Relaxed structures: Zr2Si

The amount of Ta in Zr2Si was varied, by putting it in place of one Zr atom in cells of 24 and 6 atoms. In each cell the atoms and the lattice relaxed.

Ta substituting for Zr in Zr2Si (I4/mcm), 6.25% Ta, relaxed in PBEsol (VASP):
{"group": "Imm2", "cell": {"a": 9.198, "b": 10.505, "c": 9.26}, "sites": [["Si", "8e", 0.2466, 0.1228, 0.7506], ["Si", "8e", 0.2499, 0.375, 0.7507], ["Ta", "2a", 0, 0, 0.839], ["Zr", "2a", 0, 0, 0.1531], ["Zr", "2b", 0, 0.5, 0.1587], ["Zr", "2b", 0, 0.5, 0.8433], ["Zr", "4c", 0.1567, 0, 0.5005], ["Zr", "4c", 0.1593, 0.5, 0.4999], ["Zr", "4d", 0, 0.2487, 0.6583], ["Zr", "4d", 0, 0.2516, 0.3426], ["Zr", "8e", 0.1575, 0.2486, 0.9996]]}

Ta substituting for Zr in Zr2Si (I4/mcm), 25% Ta, relaxed in PBEsol (VASP):
6
Lattice="0 0 5.2107 3.2566 3.2566 2.6054 -3.1741 3.1741 2.6054" pbc="T T T"
Zr 1.049 2.213 2.605
Si 3.243 3.243 3.908
Zr -0.975 2.199 5.211
Ta 1.08 4.254 5.211
Si 3.243 3.243 6.513
Zr -0.961 4.223 7.816

Ta substituting for Zr in Zr2Si (I4/mcm), 25% Ta, relaxed in PBE (GPAW):
6
Lattice="0 0 5.2525 3.2836 3.2836 2.6262 -3.2065 3.2065 2.6262" pbc="T T T"
Zr 1.06 2.229 2.626
Si 3.271 3.271 3.939
Zr -0.989 2.217 5.252
Ta 1.085 4.292 5.252
Si 3.271 3.271 6.566
Zr -0.977 4.267 7.879
